Relaxed structures: Ga5Al3N7P

In Ga5Al3N7P, one Ga atom in 15 (site 3 of 5) was replaced by Ge or In. All runs used one cell of 48 atoms, in which the atoms and the lattice relaxed.

Ga5Al3N7P (P3m1), relaxed in r2SCAN (VASP):
{"group": "P3m1", "cell": {"a": 3.232, "c": 21.276}, "sites": [["Al", "1b", "1/3", "2/3", 0.2542], ["Al", "1b", "1/3", "2/3", 0.4911], ["Al", "1b", "1/3", "2/3", 0.7278], ["Ga", "1a", 0, 0, 0.1356], ["Ga", "1a", 0, 0, 0.3723], ["Ga", "1a", 0, 0, 0.6093], ["Ga", "1a", 0, 0, 0.8926], ["Ga", "1b", "1/3", "2/3", 0.0144], ["N", "1a", 0, 0, 0.0435], ["N", "1a", 0, 0, 0.2801], ["N", "1a", 0, 0, 0.5172], ["N", "1b", "1/3", "2/3", 0.1654], ["N", "1b", "1/3", "2/3", 0.4024], ["N", "1b", "1/3", "2/3", 0.6393], ["N", "1b", "1/3", "2/3", 0.9221], ["P", "1a", 0, 0, 0.7826]]}

Ga5Al3N7P (P3m1), relaxed in SOGGA (VASP):
{"group": "P3m1", "cell": {"a": 3.212, "c": 21.322}, "sites": [["Al", "1b", "1/3", "2/3", 0.2739], ["Al", "1b", "1/3", "2/3", 0.5097], ["Al", "1b", "1/3", "2/3", 0.7457], ["Ga", "1a", 0, 0, 0.1054], ["Ga", "1a", 0, 0, 0.3919], ["Ga", "1a", 0, 0, 0.6281], ["Ga", "1a", 0, 0, 0.8641], ["Ga", "1b", "1/3", "2/3", 0.9845], ["N", "1a", 0, 0, 0.4834], ["N", "1a", 0, 0, 0.7198], ["N", "1a", 0, 0, 0.9558], ["N", "1b", "1/3", "2/3", 0.0766], ["N", "1b", "1/3", "2/3", 0.3622], ["N", "1b", "1/3", "2/3", 0.5985], ["N", "1b", "1/3", "2/3", 0.8347], ["P", "1a", 0, 0, 0.2157]]}

Ge substituting for Ga (site 3 of 5) in Ga5Al3N7P (P3m1), 1 in 15, relaxed in r2SCAN (VASP):
{"group": "P31m", "cell": {"a": 5.617, "c": 21.283}, "sites": [["Al", "3c", 0, 0.332, 0.5069], ["Al", "3c", 0, 0.3337, 0.2723], ["Al", "3c", 0, 0.3369, 0.7463], ["Ga", "1a", 0, 0, 0.1082], ["Ga", "1a", 0, 0, 0.3891], ["Ga", "1a", 0, 0, 0.8654], ["Ga", "2b", "1/3", "2/3", 0.1081], ["Ga", "2b", "1/3", "2/3", 0.3896], ["Ga", "2b", "1/3", "2/3", 0.6275], ["Ga", "2b", "1/3", "2/3", 0.8651], ["Ga", "3c", 0, 0.3334, 0.9865], ["Ge", "1a", 0, 0, 0.6269], ["N", "1a", 0, 0, 0.4827], ["N", "1a", 0, 0, 0.7167], ["N", "1a", 0, 0, 0.9565], ["N", "2b", "1/3", "2/3", 0.4837], ["N", "2b", "1/3", "2/3", 0.7193], ["N", "2b", "1/3", "2/3", 0.9563], ["N", "3c", 0, 0.3236, 0.5979], ["N", "3c", 0, 0.3323, 0.834], ["N", "3c", 0, 0.3333, 0.0781], ["N", "3c", 0, 0.3337, 0.3616], ["P", "1a", 0, 0, 0.2183], ["P", "2b", "1/3", "2/3", 0.2181]]}

Ge substituting for Ga (site 3 of 5) in Ga5Al3N7P (P3m1), 1 in 15, relaxed in PBEsol (VASP):
{"group": "P31m", "cell": {"a": 5.608, "c": 21.296}, "sites": [["Al", "3c", 0, 0.3322, 0.507], ["Al", "3c", 0, 0.3337, 0.2727], ["Al", "3c", 0, 0.3367, 0.7464], ["Ga", "1a", 0, 0, 0.1075], ["Ga", "1a", 0, 0, 0.3894], ["Ga", "1a", 0, 0, 0.8655], ["Ga", "2b", "1/3", "2/3", 0.1074], ["Ga", "2b", "1/3", "2/3", 0.3899], ["Ga", "2b", "1/3", "2/3", 0.6277], ["Ga", "2b", "1/3", "2/3", 0.8651], ["Ga", "3c", 0, 0.3334, 0.9862], ["Ge", "1a", 0, 0, 0.6271], ["N", "1a", 0, 0, 0.4827], ["N", "1a", 0, 0, 0.7168], ["N", "1a", 0, 0, 0.9564], ["N", "2b", "1/3", "2/3", 0.4836], ["N", "2b", "1/3", "2/3", 0.7193], ["N", "2b", "1/3", "2/3", 0.9562], ["N", "3c", 0, 0.3244, 0.5981], ["N", "3c", 0, 0.3323, 0.8344], ["N", "3c", 0, 0.3333, 0.0777], ["N", "3c", 0, 0.3337, 0.3622], ["P", "1a", 0, 0, 0.2174], ["P", "2b", "1/3", "2/3", 0.2172]]}

Ge substituting for Ga (site 3 of 5) in Ga5Al3N7P (P3m1), 1 in 15, relaxed in SOGGA (VASP):
{"group": "P31m", "cell": {"a": 5.59, "c": 21.272}, "sites": [["Al", "3c", 0, 0.6634, 0.2536], ["Al", "3c", 0, 0.6662, 0.7269], ["Al", "3c", 0, 0.6678, 0.4928], ["Ga", "1a", 0, 0, 0.1346], ["Ga", "1a", 0, 0, 0.6103], ["Ga", "1a", 0, 0, 0.8929], ["Ga", "2b", "1/3", "2/3", 0.135], ["Ga", "2b", "1/3", "2/3", 0.3722], ["Ga", "2b", "1/3", "2/3", 0.6098], ["Ga", "2b", "1/3", "2/3", 0.893], ["Ga", "3c", 0, 0.6666, 0.0141], ["Ge", "1a", 0, 0, 0.3728], ["N", "1a", 0, 0, 0.0437], ["N", "1a", 0, 0, 0.2832], ["N", "1a", 0, 0, 0.5172], ["N", "2b", "1/3", "2/3", 0.0439], ["N", "2b", "1/3", "2/3", 0.2807], ["N", "2b", "1/3", "2/3", 0.5163], ["N", "3c", 0, 0.6663, 0.6375], ["N", "3c", 0, 0.6667, 0.9226], ["N", "3c", 0, 0.6677, 0.1655], ["N", "3c", 0, 0.6758, 0.4017], ["P", "1a", 0, 0, 0.783], ["P", "2b", "1/3", "2/3", 0.7833]]}

In substituting for Ga (site 3 of 5) in Ga5Al3N7P (P3m1), 1 in 15, relaxed in r2SCAN (VASP):
{"group": "P31m", "cell": {"a": 5.627, "c": 21.348}, "sites": [["Al", "3c", 0, 0.6603, 0.4936], ["Al", "3c", 0, 0.6649, 0.2517], ["Al", "3c", 0, 0.668, 0.729], ["Ga", "1a", 0, 0, 0.1345], ["Ga", "1a", 0, 0, 0.6099], ["Ga", "1a", 0, 0, 0.8923], ["Ga", "2b", "1/3", "2/3", 0.1334], ["Ga", "2b", "1/3", "2/3", 0.3725], ["Ga", "2b", "1/3", "2/3", 0.6118], ["Ga", "2b", "1/3", "2/3", 0.892], ["Ga", "3c", 0, 0.6669, 0.0132], ["In", "1a", 0, 0, 0.3742], ["N", "1a", 0, 0, 0.0424], ["N", "1a", 0, 0, 0.2737], ["N", "1a", 0, 0, 0.5172], ["N", "2b", "1/3", "2/3", 0.0418], ["N", "2b", "1/3", "2/3", 0.2794], ["N", "2b", "1/3", "2/3", 0.5205], ["N", "3c", 0, 0.6401, 0.4056], ["N", "3c", 0, 0.6646, 0.1632], ["N", "3c", 0, 0.6666, 0.9213], ["N", "3c", 0, 0.6682, 0.6407], ["P", "1a", 0, 0, 0.7832], ["P", "2b", "1/3", "2/3", 0.7824]]}

In substituting for Ga (site 3 of 5) in Ga5Al3N7P (P3m1), 1 in 15, relaxed in PBEsol (VASP):
{"group": "P31m", "cell": {"a": 5.605, "c": 21.453}, "sites": [["Al", "3c", 0, 0.3323, 0.2729], ["Al", "3c", 0, 0.3354, 0.7482], ["Al", "3c", 0, 0.3392, 0.5074], ["Ga", "1a", 0, 0, 0.1056], ["Ga", "1a", 0, 0, 0.3914], ["Ga", "1a", 0, 0, 0.8649], ["Ga", "2b", "1/3", "2/3", 0.1057], ["Ga", "2b", "1/3", "2/3", 0.3896], ["Ga", "2b", "1/3", "2/3", 0.6282], ["Ga", "2b", "1/3", "2/3", 0.8661], ["Ga", "3c", 0, 0.3329, 0.9855], ["In", "1a", 0, 0, 0.6266], ["N", "1a", 0, 0, 0.4836], ["N", "1a", 0, 0, 0.7265], ["N", "1a", 0, 0, 0.9567], ["N", "2b", "1/3", "2/3", 0.4802], ["N", "2b", "1/3", "2/3", 0.7206], ["N", "2b", "1/3", "2/3", 0.9573], ["N", "3c", 0, 0.3318, 0.3606], ["N", "3c", 0, 0.3333, 0.0773], ["N", "3c", 0, 0.3354, 0.8367], ["N", "3c", 0, 0.36, 0.5953], ["P", "1a", 0, 0, 0.2155], ["P", "2b", "1/3", "2/3", 0.216]]}

In substituting for Ga (site 3 of 5) in Ga5Al3N7P (P3m1), 1 in 15, relaxed in SOGGA (VASP):
{"group": "P31m", "cell": {"a": 5.591, "c": 21.408}, "sites": [["Al", "3c", 0, 0.3321, 0.273], ["Al", "3c", 0, 0.3355, 0.7482], ["Al", "3c", 0, 0.3393, 0.5075], ["Ga", "1a", 0, 0, 0.1053], ["Ga", "1a", 0, 0, 0.3916], ["Ga", "1a", 0, 0, 0.8649], ["Ga", "2b", "1/3", "2/3", 0.1055], ["Ga", "2b", "1/3", "2/3", 0.3897], ["Ga", "2b", "1/3", "2/3", 0.6283], ["Ga", "2b", "1/3", "2/3", 0.8661], ["Ga", "3c", 0, 0.3329, 0.9854], ["In", "1a", 0, 0, 0.6266], ["N", "1a", 0, 0, 0.4837], ["N", "1a", 0, 0, 0.7265], ["N", "1a", 0, 0, 0.9566], ["N", "2b", "1/3", "2/3", 0.4803], ["N", "2b", "1/3", "2/3", 0.7206], ["N", "2b", "1/3", "2/3", 0.9573], ["N", "3c", 0, 0.3317, 0.3609], ["N", "3c", 0, 0.3333, 0.0771], ["N", "3c", 0, 0.3354, 0.8368], ["N", "3c", 0, 0.3603, 0.5954], ["P", "1a", 0, 0, 0.215], ["P", "2b", "1/3", "2/3", 0.2157]]}
